Relaxed structures: MnC2O6

Biaxial strain was applied to MnC2O6 in the (001) plane. Positive strain is tensile. Indices refer to the conventional cell of the ordered crystal (P21/c). The atoms and the rest of the lattice relaxed, so that the only stress is the imposed one.

MnC2O6 (P21/c), spin-polarized, relaxed in r2SCAN+D3(BJ) (VASP):
{"group": "P2_1/c", "cell": {"a": 4.705, "b": 6.711, "c": 7.719, "beta": 100.02}, "sites": [["C", "4e", 0.1112, 0.6996, 0.2773], ["Mn", "2a", 0, 0, 0], ["O", "4e", 0.1304, 0.2125, 0.164], ["O", "4e", 0.1885, 0.6935, 0.6585], ["O", "4e", 0.2799, 0.5608, 0.3544]]}

MnC2O6 (P21/c), -2.4% biaxial strain in the (001) plane, spin-polarized, relaxed in r2SCAN+D3(BJ) (VASP):
{"group": "P2_1/c", "cell": {"a": 4.593, "b": 6.552, "c": 7.852, "beta": 99.04}, "sites": [["C", "4e", 0.1134, 0.6967, 0.2751], ["Mn", "2a", 0, 0, 0], ["O", "4e", 0.1325, 0.2134, 0.1642], ["O", "4e", 0.1886, 0.7022, 0.6516], ["O", "4e", 0.2874, 0.5586, 0.3544]]}

MnC2O6 (P21/c), -2.4% biaxial strain in the (001) plane, spin-polarized, relaxed in PBE+D3(BJ) (VASP):
{"group": "P2_1/c", "cell": {"a": 4.733, "b": 6.619, "c": 7.888, "beta": 96.54}, "sites": [["C", "4e", 0.1119, 0.6982, 0.273], ["Mn", "2a", 0, 0, 0], ["O", "4e", 0.1271, 0.2144, 0.1602], ["O", "4e", 0.1865, 0.6996, 0.6487], ["O", "4e", 0.28, 0.5596, 0.347]]}

MnC2O6 (P21/c), -1.2% biaxial strain in the (001) plane, spin-polarized, relaxed in r2SCAN+D3(BJ) (VASP):
{"group": "P2_1/c", "cell": {"a": 4.65, "b": 6.632, "c": 7.789, "beta": 99.64}, "sites": [["C", "4e", 0.112, 0.6978, 0.276], ["Mn", "2a", 0, 0, 0], ["O", "4e", 0.1319, 0.2124, 0.1647], ["O", "4e", 0.1881, 0.6983, 0.6547], ["O", "4e", 0.2835, 0.5596, 0.3547]]}

MnC2O6 (P21/c), -1.2% biaxial strain in the (001) plane, spin-polarized, relaxed in PBE+D3(BJ) (VASP):
{"group": "P2_1/c", "cell": {"a": 4.791, "b": 6.7, "c": 7.828, "beta": 97.57}, "sites": [["C", "4e", 0.1101, 0.6991, 0.2743], ["Mn", "2a", 0, 0, 0], ["O", "4e", 0.127, 0.2132, 0.1613], ["O", "4e", 0.1855, 0.6961, 0.6524], ["O", "4e", 0.2763, 0.5607, 0.3484]]}

MnC2O6 (P21/c), +1.2% biaxial strain in the (001) plane, spin-polarized, relaxed in r2SCAN+D3(BJ) (VASP):
{"group": "P2_1/c", "cell": {"a": 4.764, "b": 6.794, "c": 7.648, "beta": 100.58}, "sites": [["C", "4e", 0.1101, 0.7014, 0.2788], ["Mn", "2a", 0, 0, 0], ["O", "4e", 0.1294, 0.2123, 0.1636], ["O", "4e", 0.1883, 0.689, 0.6626], ["O", "4e", 0.2761, 0.5621, 0.3546]]}

MnC2O6 (P21/c), +1.2% biaxial strain in the (001) plane, spin-polarized, relaxed in PBE+D3(BJ) (VASP):
{"group": "P2_1/c", "cell": {"a": 4.907, "b": 6.863, "c": 7.699, "beta": 99.46}, "sites": [["C", "4e", 0.1071, 0.7017, 0.2774], ["Mn", "2a", 0, 0, 0], ["O", "4e", 0.1263, 0.2118, 0.1626], ["O", "4e", 0.1839, 0.6885, 0.6609], ["O", "4e", 0.2693, 0.5632, 0.351]]}

MnC2O6 (P21/c), +2.4% biaxial strain in the (001) plane, spin-polarized, relaxed in r2SCAN+D3(BJ) (VASP) (doubtful):
{"group": "P2_1/c", "cell": {"a": 4.82, "b": 6.874, "c": 7.576, "beta": 101.02}, "sites": [["C", "4e", 0.1092, 0.7036, 0.2806], ["Mn", "2a", 0, 0, 0], ["O", "4e", 0.1279, 0.2129, 0.1624], ["O", "4e", 0.1883, 0.6839, 0.6673], ["O", "4e", 0.2724, 0.5638, 0.3544]]}

MnC2O6 (P21/c), +2.4% biaxial strain in the (001) plane, spin-polarized, relaxed in PBE+D3(BJ) (VASP):
{"group": "P2_1/c", "cell": {"a": 4.965, "b": 6.944, "c": 7.632, "beta": 100.41}, "sites": [["C", "4e", 0.1059, 0.7034, 0.2793], ["Mn", "2a", 0, 0, 0], ["O", "4e", 0.1257, 0.2116, 0.1628], ["O", "4e", 0.1832, 0.6843, 0.6658], ["O", "4e", 0.2659, 0.5648, 0.3524]]}

MnC2O6 (P21/c), +2.4% biaxial strain in the (001) plane, other dimensions held, spin-polarized, relaxed in r2SCAN+D3(BJ) (VASP):
{"group": "P2_1/c", "cell": {"a": 4.82, "b": 6.874, "c": 7.723, "beta": 100.26}, "sites": [["C", "4e", 0.1035, 0.7021, 0.2792], ["Mn", "2a", 0, 0, 0], ["O", "4e", 0.1329, 0.2095, 0.1627], ["O", "4e", 0.1775, 0.6892, 0.6627], ["O", "4e", 0.2716, 0.5669, 0.3548]]}

MnC2O6 (P21/c), +2.4% biaxial strain in the (001) plane, other dimensions held, spin-polarized, relaxed in PBE+D3(BJ) (VASP):
{"group": "P2_1/c", "cell": {"a": 4.965, "b": 6.944, "c": 7.769, "beta": 98.77}, "sites": [["C", "4e", 0.1005, 0.7022, 0.2771], ["Mn", "2a", 0, 0, 0], ["O", "4e", 0.1298, 0.2089, 0.1614], ["O", "4e", 0.1732, 0.689, 0.66], ["O", "4e", 0.2643, 0.5677, 0.3499]]}
